Relaxed structures: Zn2SSe

In Zn2SSe, every Zn atom was replaced by Mg or Cd. Each began in the structure of Zn2SSe, and the atoms and the lattice relaxed within its symmetry.

Zn2SSe (P3m1), relaxed in PBE (VASP):
{"group": "P3m1", "cell": {"a": 3.951, "c": 12.943}, "sites": [["S", "1a", 0, 0, 0.4433], ["S", "1c", "2/3", "1/3", 0.6827], ["Se", "1b", "1/3", "2/3", 0.9316], ["Se", "1c", "2/3", "1/3", 0.1915], ["Zn", "1a", 0, 0, 0.261], ["Zn", "1b", "1/3", "2/3", 0.7394], ["Zn", "1c", "2/3", "1/3", 0.0004], ["Zn", "1c", "2/3", "1/3", 0.5001]]}

Zn2SSe (P3m1), relaxed in PBE+D3(BJ) (SIESTA):
{"group": "P3m1", "cell": {"a": 3.898, "c": 12.759}, "sites": [["S", "1a", 0, 0, 0.4447], ["S", "1c", "2/3", "1/3", 0.683], ["Se", "1b", "1/3", "2/3", 0.9302], ["Se", "1c", "2/3", "1/3", 0.1914], ["Zn", "1a", 0, 0, 0.2628], ["Zn", "1b", "1/3", "2/3", 0.7374], ["Zn", "1c", "2/3", "1/3", 0.0001], ["Zn", "1c", "2/3", "1/3", 0.5004]]}

Mg2SSe (P3m1), relaxed in PBE (VASP):
{"group": "P3m1", "cell": {"a": 4.138, "c": 13.442}, "sites": [["Mg", "1a", 0, 0, 0.2616], ["Mg", "1b", "1/3", "2/3", 0.7385], ["Mg", "1c", "2/3", "1/3", 0.499], ["Mg", "1c", "2/3", "1/3", 0.9994], ["S", "1a", 0, 0, 0.4446], ["S", "1c", "2/3", "1/3", 0.6828], ["Se", "1b", "1/3", "2/3", 0.9315], ["Se", "1c", "2/3", "1/3", 0.1927]]}

Mg2SSe (P3m1), relaxed in PBE+D3(BJ) (SIESTA):
{"group": "P3m1", "cell": {"a": 4.12, "c": 13.351}, "sites": [["Mg", "1a", 0, 0, 0.2616], ["Mg", "1b", "1/3", "2/3", 0.7382], ["Mg", "1c", "2/3", "1/3", 0.4986], ["Mg", "1c", "2/3", "1/3", 0.9993], ["S", "1a", 0, 0, 0.4452], ["S", "1c", "2/3", "1/3", 0.6829], ["Se", "1b", "1/3", "2/3", 0.9314], ["Se", "1c", "2/3", "1/3", 0.1928]]}

Cd2SSe (P3m1), relaxed in PBE (VASP):
{"group": "P3m1", "cell": {"a": 4.289, "c": 14.018}, "sites": [["Cd", "1a", 0, 0, 0.2604], ["Cd", "1b", "1/3", "2/3", 0.7398], ["Cd", "1c", "2/3", "1/3", 0.0001], ["Cd", "1c", "2/3", "1/3", 0.4997], ["S", "1a", 0, 0, 0.4437], ["S", "1c", "2/3", "1/3", 0.6834], ["Se", "1b", "1/3", "2/3", 0.9315], ["Se", "1c", "2/3", "1/3", 0.1913]]}

Cd2SSe (P3m1), relaxed in PBE+D3(BJ) (SIESTA):
{"group": "P3m1", "cell": {"a": 4.214, "c": 13.789}, "sites": [["Cd", "1a", 0, 0, 0.2615], ["Cd", "1b", "1/3", "2/3", 0.7386], ["Cd", "1c", "2/3", "1/3", 0.0003], ["Cd", "1c", "2/3", "1/3", 0.4999], ["S", "1a", 0, 0, 0.4444], ["S", "1c", "2/3", "1/3", 0.6836], ["Se", "1b", "1/3", "2/3", 0.9304], ["Se", "1c", "2/3", "1/3", 0.1912]]}
